Relaxed structures: K2TaNbO6

One point defect at a time was put into K2TaNbO6: O vacancy (site 1 of 5); O vacancy (site 2 of 5); K vacancy. The perfect cell has 30 atoms. Its lattice was held, and the atoms relaxed.

A neutral O vacancy (site 1 of 5) in K2TaNbO6 (Pm), 30-atom cell, relaxed in PBEsol (VASP):
29
Lattice="3.9819 0 4.0155 0 7.9646 0 -7.9638 0 4.0155" pbc="T T T"
Ta 0 4.063 0.051
O 0 5.965 0.051
Nb 0 7.898 0.051
O 0.001 0.078 2.019
O 0.002 3.901 2.022
K -2.025 1.981 2.095
K 1.991 1.981 2.059
O -3.982 4.012 2.059
K -2.018 5.987 2.089
K 1.991 5.993 2.059
O -3.982 7.933 2.059
O -3.953 1.994 4.046
O 0.07 5.965 4.006
Nb -3.977 0.015 4.059
Nb -0.005 0.014 4.074
O -6.009 0.089 4.069
O 2.027 0.089 4.064
O -0.029 1.994 4.087
O -6.008 3.887 4.069
O 2.026 3.887 4.065
Ta -3.978 3.975 4.061
O -1.991 4.02 4.067
Ta -0.003 3.975 4.072
O -4.052 5.966 4.127
O -1.991 7.924 4.067
K -1.957 1.981 6.039
K -1.964 5.987 6.044
O -3.983 0.078 6.115
O -3.984 3.901 6.112

A neutral O vacancy (site 2 of 5) in K2TaNbO6 (Pm), 30-atom cell, spin-polarized, relaxed in PBEsol (VASP):
29
Lattice="3.9819 0 4.0155 0 7.9646 0 -7.9638 0 4.0155" pbc="T T T"
Ta 0.02 3.982 0.049
Nb -0.166 0 0.096
O 0.114 0 2.011
O -4.112 0 2.086
K -1.991 2.042 2.064
K 1.987 2.043 2.093
O -3.986 3.982 2.061
O 0.008 3.982 2.055
K -1.991 5.923 2.064
K 1.987 5.921 2.093
O -1.984 0 3.917
Nb -3.817 0 4.081
Nb -0.007 0 4.107
O 1.981 0 4.128
O -7.882 1.958 4.054
O -4.051 1.962 4.075
O -0.001 1.986 4.07
O -5.971 3.982 4.065
Ta -3.996 3.982 4.066
O -2.008 3.982 4.062
Ta 0.002 3.982 4.066
O 2.014 3.982 4.07
O -7.882 6.007 4.054
O -4.051 6.003 4.075
O -0.001 5.979 4.07
O -4.002 0 6.052
K -1.985 2.046 6.054
O -3.98 3.982 6.074
K -1.985 5.918 6.054

A neutral K vacancy in K2TaNbO6 (Pm), 30-atom cell, relaxed in PBEsol (VASP) (doubtful: the cells may differ in a second way, such as a distortion that only some of them made, so their differences needn't come from the stated change):
29
Lattice="3.9819 0 4.0155 0 7.9646 0 -7.9638 0 4.0155" pbc="T T T"
Ta -0.004 3.997 0.025
O 0.014 1.983 0.075
O 0.012 5.96 0.074
K -1.994 1.991 2.03
K 1.979 5.992 2.038
O -3.976 3.973 2.084
O -0.012 3.993 2.076
K -2.012 5.987 2.052
O -0.003 7.938 2.089
O -3.964 7.959 2.111
Nb -4.062 0.028 4.005
Nb -0.037 0.028 3.959
Nb 3.916 0.069 3.974
Ta 0.015 3.981 4.02
O -3.944 1.982 4.077
O -0.002 1.982 4.115
O -5.966 3.992 4.066
Ta -4.004 3.981 4.063
O -1.979 3.971 4.085
O 1.999 3.991 4.104
O -3.961 5.964 4.094
O 0.014 5.964 4.095
O -5.96 7.932 4.08
O 2.007 7.93 4.121
O -1.96 7.956 4.103
K -1.989 5.988 6.047
K -2.011 1.991 6.063
O -3.959 3.993 6.092
O -3.949 7.936 6.108
